Computed properties of InGa3Al2P6 (P3m1)

The starting structure is that of GaP (P6_3mc), with 1/3 of the Ga replaced by Al and 1/6 of the Ga replaced by In in one ordered arrangement.

PBE: plane-wave DFT (VASP), gave the structure
PET-OMat-S: machine-learned potential, relaxed for itself

Computing times, on virtual CPUs of a shared server
Method | k-points | One run
PBE (VASP) | 8×8×2 | 2.5 min on 1 CPU
r2SCAN (VASP) | 8×8×2 | 4.7 min on 16 CPUs
PET-OMat-S | n/a | under 1 s on 1 CPU
One run is the wall time to compute the 12-atom cell from scratch, at fixed geometry with those k-points, plus any analysis of its bands, orbitals and charges, which differs between methods.

The formation energy's elemental references include orthorhombic P. The hardness isn't simulated, but is estimated as 0.151 times the shear modulus, by Teter's empirical rule. In tests on known covalent crystals, that was typically within 20% of the measured hardness, and at times 50% off. It leaves out the hardening of real samples by alloying, dopants and other defects.

Trigonal, P3m1 (No. 156), with a = 3.934 Å, c = 19.461 Å
Al 1b (1/3, 2/3, 0.6604), 1a (0, 0, 0.1703)
P 1a (0, 0, 0.6998), 1b (1/3, 2/3, 0.8845), 1a (0, 0, 0.3736), 1b (1/3, 2/3, 0.5375), 1a (0, 0, 0.0473), 1b (1/3, 2/3, 0.2099)
Ga 1b (1/3, 2/3, 0.0068), 1a (0, 0, 0.4967), 1b (1/3, 2/3, 0.3331)
In 1a (0, 0, 0.8320)

Al has 4 P at 2.39 to 2.40 Å; In has 4 P at 2.49 to 2.57 Å; Ga has 4 P at 2.38 to 2.41 Å.

Method | Formation energy (eV/atom) | Bulk modulus (GPa) | Vickers hardness estimate (GPa) | Shear modulus (GPa)
PBE | −0.433 | 75 | 6.7 | 44
PET-OMat-S | −0.436 | 74 | 6.5 | 43

At 0 K, PET-OMat-S finds no imaginary vibration in a supercell of 48 atoms.